Nb2WO6 (P42/mnm)

Nb2WO6 was modelled from Nb2MoO6 (P42/mnm; itself made from WV2O6 by substitution) by replacing Mo by W.

How was it computed?
VASP relaxed the cell in r2SCAN, with PBE PAW potentials (O, Nb_sv, W_sv), a 520 eV cutoff, Gaussian smearing of 0.1 eV. A copy was also relaxed with the machine-learned potential PET-OMat-S.

Computing times, on virtual CPUs of a shared Intel Xeon server
Method | k-points | One run
r2SCAN (VASP) | 7×7×4 | not given
r2SCAN (GPAW) | 7×7×4 | 7.2 min on 8 CPUs
LAK (VASP) | 7×7×4 | not given
HSE06 (VASP) | 4×4×2 | not given
PET-OMat-S | n/a | under 1 s on 1 CPU
One run is the wall time to compute the 18-atom cell from scratch, at fixed geometry with those k-points, plus any analysis of its bands, orbitals and charges, which differs between methods.

A machine-learned potential finds that this structure, once disturbed, distorts and gains at least 16 meV per atom. The density of states is a broadened average over interpolated bands, and can be 20% or more from the value at the Fermi level itself.

Where are the atoms?
{"space_group": "P42/mnm (No. 136)", "abc_angstrom": [4.939, 4.939, 8.525], "angles": [90, 90, 90], "sites": [["O", "4f", 0.2889, 0.2889, 0], ["O", "8j", 0.2853, 0.2853, 0.3391], ["Nb", "4e", 0, 0, 0.324], ["W", "2a", 0, 0, 0]]}

What does the calculation predict?
Property | r2SCAN | PET-OMat-S
Formation energy (eV/atom) | −2.525 | n/a
Volume per atom (Å³) | 11.55 | 12.34
Bulk modulus (GPa) | n/a | 229
Density of states within 0.4 eV of E_F (states/eV per atom) | 0.45 | n/a

It has no band gap in r2SCAN, and the states at the Fermi level are mainly Nb d and W d.

What is known of its stability?
At 0 K, PET-OMat-S finds no imaginary vibration in a supercell of 72 atoms.